Crystal record: RhPtCu3Al10 (Pm)

The starting structure is that of Al2Cu (P4/mmm), with 1/5 of the Cu replaced by Rh and 1/5 of the Cu replaced by Pt in one ordered arrangement.

PBEsol: plane-wave DFT, gave the structure
r2SCAN: meta-GGA DFT, relaxed for itself

Computing times, on virtual CPUs of a shared Intel Xeon (Granite Rapids) server
Method | k-points | One run
PBEsol | 7×8×3 | 2.8 min on 2 CPUs
r2SCAN | 7×8×3 | 2 min on 2 CPUs
One run is the wall time to compute the 15-atom cell from scratch, at fixed geometry with those k-points, plus any analysis of its bands, orbitals and charges, which differs between methods.

A machine-learned potential finds that this structure, once disturbed, distorts and gains at least 44 meV per atom. The density of states is a broadened average over interpolated bands, and can be 20% or more from the value at the Fermi level itself.

The crystal is monoclinic (Pm). Its primitive cell in extended XYZ format, in Å:
15
Lattice="5.0338 0 -0.2707 0 4.2504 0 -2.3612 0 11.6107" pbc="T T T"
Al 1.072 2.125 0.731
Al 0.131 0 11.44
Al 1.426 2.125 10.491
Al -1.39 0 9.265
Al 0.811 2.125 7.791
Al 2.153 0 6.792
Al 3.621 2.125 5.806
Al 0.561 0 4.588
Al 2.315 2.125 3.358
Al 4.039 0 2.109
Cu 2.609 0 11.275
Cu 1.127 0 9.113
Cu -0.356 0 6.984
Rh 3.116 0 4.497
Pt 1.483 0 2.149

Property | PBEsol | r2SCAN
Formation energy (eV/atom) | −0.286 | −0.327
Volume per atom (Å³) | 16.38 | 16.46
Density of states within 0.4 eV of E_F (states/eV per atom) | 0.34 | 0.30

It has no band gap in PBEsol. The machine-learned potential MACE-MPA-0 has no result, as it relaxes the crystal to another structure.